La4Te3SeS2 (Pm)

La4Te3SeS2 was built from Bi2Te2S (R-3m) by replacing Bi by La, then replacing 25% of the Te by Se in an ordered pattern.

Structure relaxed by r2SCAN+D3(BJ) in our DFT code. Relaxed separately: the hybrid HSE06+D3(BJ) (our DFT code) and rVV10 (our DFT code).

Computing times, on virtual CPUs of a shared AMD EPYC server
Method | k-points | One run
r2SCAN+D3(BJ) (our DFT code) | 6×4×3 | 2.8 min on 1 CPU
r2SCAN+D3(BJ) (VASP) | 6×4×3 | not given
rVV10 (our DFT code) | 6×4×3 | 90 s on 1 CPU
DSH (VASP) | 3×2×2 | not given
HSE06+D3(BJ) (our DFT code) | 4×2×2 | 2.9 min on 1 CPU
One run is the wall time to compute the 10-atom cell from scratch, at fixed geometry with those k-points, plus any analysis of its bands, orbitals and charges, which differs between methods. One run of DSH (VASP) leaves out the run for its permittivity. Semilocal runs correct the energies, forces and stresses of HSE06+D3(BJ) (our DFT code) for a coarse k-mesh, and a single run's time leaves them out.

Spin-orbit coupling is left out of the properties listed below, though the crystal holds Te. The formation energy's elemental references include the S8 molecule. HSE06+D3(BJ) (our DFT code): In tests on layered crystals, this functional made a layer's own lattice about 1% too small, and put the layers about 3% too close. The HSE06+D3(BJ) k-mesh is coarse, which can put its gap about 0.05 eV off.

The crystal is monoclinic (Pm). Its primitive cell in fractional coordinates:
a, b, c = 4.465, 7.73, 10.386 Å; α, β, γ = 104.11°, 90°, 90°
S 0 0.0008 0.0041
S 0.5 0.5011 0.002
Se 0 0.7678 0.3123
Te 0.5 0.2813 0.3447
Te 0 0.2212 0.6615
Te 0.5 0.7222 0.6578
La 0.5 0.1094 0.8299
La 0 0.6115 0.8271
La 0.5 0.8885 0.183
La 0 0.3962 0.1777

Band gap (eV): r2SCAN+D3(BJ) gives 1.43, HSE06+D3(BJ) gives 1.50, rVV10 gives 1.02
Formation energy (eV/atom): r2SCAN+D3(BJ) gives −1.982, HSE06+D3(BJ) gives −1.937, rVV10 gives −1.720
Volume per atom (Å³): r2SCAN+D3(BJ) gives 34.77, HSE06+D3(BJ) gives 32.41, rVV10 gives 35.02
Bulk modulus (GPa): HSE06+D3(BJ) gives 34, rVV10 gives 28

In r2SCAN+D3(BJ) the gap is indirect; the conduction edge is mainly La d. The hybrid DSH in the program VASP disagrees on the band gap, giving 2.04 eV. rSCAN in the program GPAW has no result, as it didn't converge within the allowed steps.

At 0 K, r2SCAN+D3(BJ) finds no imaginary vibration at the zone centre.